Relaxed structures: Sc3Pt2Zn9

One point defect at a time was put into Sc3Pt2Zn9: Sc vacancy (next to 4 Pt and 12 Zn); Zn vacancy (8-fold site); Pt vacancy. The perfect cell has 28 atoms. Its lattice was held, and the atoms relaxed.

Sc3Pt2Zn9 (C2/m), relaxed in r2SCAN:
{"group": "C2/m", "cell": {"a": 13.279, "b": 8.527, "c": 4.172, "beta": 108.31}, "sites": [["Pt", "4h", 0, 0.3032, 0.5], ["Sc", "2a", 0, 0, 0], ["Sc", "4i", 0.191, 0.5, 0.6909], ["Zn", "2b", 0, 0.5, 0], ["Zn", "8j", 0.1307, 0.2776, 0.1306], ["Zn", "8j", 0.1735, 0.1407, 0.6734]]}

Sc3Pt2Zn9 (C2/m), relaxed in PBEsol:
{"group": "C2/m", "cell": {"a": 13.199, "b": 8.477, "c": 4.15, "beta": 108.33}, "sites": [["Pt", "4h", 0, 0.3043, 0.5], ["Sc", "2a", 0, 0, 0], ["Sc", "4i", 0.1911, 0.5, 0.691], ["Zn", "2b", 0, 0.5, 0], ["Zn", "8j", 0.131, 0.2777, 0.1308], ["Zn", "8j", 0.1737, 0.1406, 0.6736]]}

A neutral Sc vacancy (next to 4 Pt and 12 Zn) in Sc3Pt2Zn9 (C2/m), 28-atom cell, relaxed in r2SCAN:
{"group": "C2/m", "cell": {"a": 13.279, "b": 8.527, "c": 8.345, "beta": 108.31}, "sites": [["Pt", "8j", 0.0015, 0.3067, 0.7449], ["Sc", "2c", 0, 0, 0.5], ["Sc", "4i", 0.1867, 0.5, 0.3411], ["Sc", "4i", 0.1869, 0.5, 0.8459], ["Zn", "2b", 0, 0.5, 0], ["Zn", "2d", 0, 0.5, 0.5], ["Zn", "8j", 0.1126, 0.2488, 0.0564], ["Zn", "8j", 0.1305, 0.2763, 0.5662], ["Zn", "8j", 0.1754, 0.1418, 0.3417], ["Zn", "8j", 0.1837, 0.1451, 0.8404]]}

A neutral Sc vacancy (next to 4 Pt and 12 Zn) in Sc3Pt2Zn9 (C2/m), 28-atom cell, relaxed in PBEsol:
{"group": "C2/m", "cell": {"a": 13.2, "b": 8.477, "c": 8.301, "beta": 108.33}, "sites": [["Pt", "8j", 0.0014, 0.3073, 0.7449], ["Sc", "2c", 0, 0, 0.5], ["Sc", "4i", 0.1868, 0.5, 0.3408], ["Sc", "4i", 0.1871, 0.5, 0.8463], ["Zn", "2b", 0, 0.5, 0], ["Zn", "2d", 0, 0.5, 0.5], ["Zn", "8j", 0.113, 0.2485, 0.0564], ["Zn", "8j", 0.1306, 0.2766, 0.5663], ["Zn", "8j", 0.1757, 0.1416, 0.342], ["Zn", "8j", 0.1844, 0.145, 0.8406]]}

A neutral Zn vacancy (8-fold site) in Sc3Pt2Zn9 (C2/m), 28-atom cell, relaxed in r2SCAN:
{"group": "C2/m", "cell": {"a": 13.279, "b": 8.527, "c": 8.345, "beta": 108.31}, "sites": [["Pt", "8j", 0.0014, 0.2983, 0.2386], ["Sc", "2a", 0, 0, 0], ["Sc", "2c", 0, 0, 0.5], ["Sc", "4i", 0.184, 0.5, 0.3274], ["Sc", "4i", 0.1957, 0.5, 0.8631], ["Zn", "2b", 0, 0.5, 0], ["Zn", "8j", 0.1079, 0.3243, 0.5546], ["Zn", "8j", 0.1367, 0.2657, 0.068], ["Zn", "8j", 0.1699, 0.1432, 0.8142], ["Zn", "8j", 0.1818, 0.1472, 0.3614]]}

A neutral Zn vacancy (8-fold site) in Sc3Pt2Zn9 (C2/m), 28-atom cell, relaxed in PBEsol:
{"group": "C2/m", "cell": {"a": 13.2, "b": 8.477, "c": 8.301, "beta": 108.33}, "sites": [["Pt", "8j", 0.0013, 0.3002, 0.238], ["Sc", "2a", 0, 0, 0], ["Sc", "2c", 0, 0, 0.5], ["Sc", "4i", 0.1838, 0.5, 0.3262], ["Sc", "4i", 0.1966, 0.5, 0.8649], ["Zn", "2b", 0, 0.5, 0], ["Zn", "8j", 0.1077, 0.3291, 0.5548], ["Zn", "8j", 0.1372, 0.2647, 0.0682], ["Zn", "8j", 0.1696, 0.1434, 0.8121], ["Zn", "8j", 0.1814, 0.1472, 0.3635]]}

A neutral Pt vacancy in Sc3Pt2Zn9 (C2/m), 28-atom cell, relaxed in r2SCAN:
27
Lattice="2.0862 4.2637 -6.3032 2.0862 -4.2637 -6.3032 -8.3449 0 0" pbc="T T T"
Sc 3.869 0.015 -12.554
Zn -2.083 -1.28 -10.506
Zn -2.077 1.111 -10.537
Zn 2.062 -1.182 -10.361
Zn 2.075 1.241 -10.347
Sc -4.151 -0.002 -8.745
Sc -0.014 0.008 -8.682
Zn -2.111 -1.882 -7.954
Zn -2.065 1.888 -8.011
Zn 2.111 -1.877 -7.928
Zn 2.092 1.908 -7.893
Pt 0 -1.777 -6.303
Pt -4.172 -1.596 -6.303
Zn -2.076 0.025 -6.325
Zn 2.076 0.025 -6.281
Pt 0 1.757 -6.303
Zn -6.234 -1.882 -4.652
Zn -2.111 -1.877 -4.679
Zn -2.092 1.908 -4.714
Zn -6.28 1.888 -4.595
Sc -4.194 -0.002 -3.861
Sc 0.014 0.008 -3.924
Zn -2.075 1.241 -2.259
Zn -2.062 -1.182 -2.245
Zn -6.262 -1.28 -2.1
Zn -6.268 1.111 -2.07
Sc -3.869 0.015 -0.052

A neutral Pt vacancy in Sc3Pt2Zn9 (C2/m), 28-atom cell, relaxed in PBEsol:
27
Lattice="2.0753 4.2387 -6.265 2.0753 -4.2387 -6.265 -8.3009 0 0.0001" pbc="T T T"
Sc 3.844 0.032 -12.48
Zn -2.076 -1.266 -10.457
Zn -2.065 1.112 -10.449
Zn 2.048 -1.174 -10.307
Zn 2.065 1.233 -10.275
Sc -4.132 -0.007 -8.693
Sc -0.012 0.007 -8.629
Zn -2.053 1.877 -7.95
Zn -2.097 -1.869 -7.922
Zn 2.098 -1.863 -7.889
Zn 2.086 1.894 -7.831
Pt 0 -1.759 -6.265
Pt -4.15 -1.6 -6.265
Zn -2.071 0.015 -6.29
Pt 0 1.722 -6.265
Zn -6.23 0.015 -6.24
Zn -2.086 1.894 -4.699
Zn -6.203 -1.869 -4.607
Zn -2.097 -1.863 -4.641
Zn -6.248 1.877 -4.579
Sc 0.012 0.007 -3.901
Sc -4.169 -0.007 -3.836
Zn -2.064 1.233 -2.254
Zn -2.047 -1.174 -2.223
Zn -6.225 -1.266 -2.073
Zn -6.235 1.112 -2.081
Sc -3.844 0.032 -0.05
